Relaxed structures: NiSi

In NiSi, every Ni atom was replaced by Co, Ru, Pd or Pt. Each began in the structure of NiSi, and the atoms and the lattice relaxed within its symmetry.

CoSi (P213), relaxed in PBE (Quantum ESPRESSO):
{"group": "P2_13", "cell": {"a": 4.426}, "sites": [["Co", "4a", 0.1451, 0.1451, 0.1451], ["Si", "4a", 0.1568, 0.3432, 0.6568]]}
